Relaxed structures: Ti2WGe6

Biaxial strain was applied to Ti2WGe6 in the (001) plane. Positive strain is tensile. Indices refer to the conventional cell of the ordered crystal (C222). On the hexagonal axes of the simpler crystal in which Ti and W aren't told apart, (001) is of the type {0001}. The atoms and the rest of the lattice relaxed, so that the only stress is the imposed one.

Ti2WGe6 (C222), relaxed in r2SCAN (VASP):
{"group": "C222", "cell": {"a": 4.891, "b": 8.478, "c": 6.704}, "sites": [["Ge", "4g", 0, 0.1686, 0], ["Ge", "8l", 0.2422, 0.0822, 0.6676], ["Ti", "4k", 0.25, 0.25, 0.3329], ["W", "2b", 0, 0.5, 0]]}

Ti2WGe6 (C222), -3% biaxial strain in the (001) plane, relaxed in r2SCAN (VASP):
{"group": "C222", "cell": {"a": 4.744, "b": 8.224, "c": 6.769}, "sites": [["Ge", "4g", 0, 0.1678, 0], ["Ge", "8l", 0.2425, 0.0825, 0.6668], ["Ti", "4k", 0.25, 0.25, 0.3327], ["W", "2b", 0, 0.5, 0]]}

Ti2WGe6 (C222), -3% biaxial strain in the (001) plane, relaxed in PBEsol (VASP):
{"group": "C222", "cell": {"a": 4.716, "b": 8.168, "c": 6.748}, "sites": [["Ge", "4g", 0, 0.1677, 0], ["Ge", "8l", 0.2434, 0.083, 0.6662], ["Ti", "4k", 0.25, 0.25, 0.3324], ["W", "2b", 0, 0.5, 0]]}

Ti2WGe6 (C222), -1.5% biaxial strain in the (001) plane, relaxed in r2SCAN (VASP):
{"group": "C222", "cell": {"a": 4.818, "b": 8.351, "c": 6.737}, "sites": [["Ge", "4g", 0, 0.1682, 0], ["Ge", "8l", 0.2423, 0.0823, 0.6672], ["Ti", "4k", 0.25, 0.25, 0.3328], ["W", "2b", 0, 0.5, 0]]}

Ti2WGe6 (C222), -1.5% biaxial strain in the (001) plane, relaxed in PBEsol (VASP):
{"group": "C222", "cell": {"a": 4.789, "b": 8.294, "c": 6.716}, "sites": [["Ge", "4g", 0, 0.1681, 0], ["Ge", "8l", 0.2432, 0.0828, 0.6666], ["Ti", "4k", 0.25, 0.25, 0.3325], ["W", "2b", 0, 0.5, 0]]}

Ti2WGe6 (C222), +1.5% biaxial strain in the (001) plane, relaxed in r2SCAN (VASP):
{"group": "C222", "cell": {"a": 4.964, "b": 8.606, "c": 6.67}, "sites": [["Ge", "4g", 0, 0.1693, 0], ["Ge", "8l", 0.242, 0.082, 0.6681], ["Ti", "4k", 0.25, 0.25, 0.3331], ["W", "2b", 0, 0.5, 0]]}

Ti2WGe6 (C222), +1.5% biaxial strain in the (001) plane, relaxed in PBEsol (VASP):
{"group": "C222", "cell": {"a": 4.935, "b": 8.546, "c": 6.653}, "sites": [["Ge", "4g", 0, 0.1692, 0], ["Ge", "8l", 0.2434, 0.0827, 0.6674], ["Ti", "4k", 0.25, 0.25, 0.3329], ["W", "2b", 0, 0.5, 0]]}

Ti2WGe6 (C222), +3% biaxial strain in the (001) plane, relaxed in r2SCAN (VASP):
{"group": "C222", "cell": {"a": 5.038, "b": 8.733, "c": 6.634}, "sites": [["Ge", "4g", 0, 0.1703, 0], ["Ge", "8l", 0.242, 0.0817, 0.6686], ["Ti", "4k", 0.25, 0.25, 0.3333], ["W", "2b", 0, 0.5, 0]]}

Ti2WGe6 (C222), +3% biaxial strain in the (001) plane, relaxed in PBEsol (VASP):
{"group": "C222", "cell": {"a": 5.008, "b": 8.673, "c": 6.617}, "sites": [["Ge", "4g", 0, 0.1699, 0], ["Ge", "8l", 0.2437, 0.0826, 0.6679], ["Ti", "4k", 0.25, 0.25, 0.333], ["W", "2b", 0, 0.5, 0]]}

Ti2WGe6 (C222), +3% biaxial strain in the (001) plane, other dimensions held, relaxed in r2SCAN (VASP):
{"group": "C222", "cell": {"a": 5.038, "b": 8.733, "c": 6.705}, "sites": [["Ge", "4g", 0, 0.1702, 0], ["Ge", "8l", 0.2421, 0.0817, 0.6689], ["Ti", "4k", 0.25, 0.25, 0.3333], ["W", "2b", 0, 0.5, 0]]}

Ti2WGe6 (C222), +3% biaxial strain in the (001) plane, other dimensions held, relaxed in PBEsol (VASP):
{"group": "C222", "cell": {"a": 5.008, "b": 8.673, "c": 6.685}, "sites": [["Ge", "4g", 0, 0.1699, 0], ["Ge", "8l", 0.2438, 0.0825, 0.6681], ["Ti", "4k", 0.25, 0.25, 0.333], ["W", "2b", 0, 0.5, 0]]}
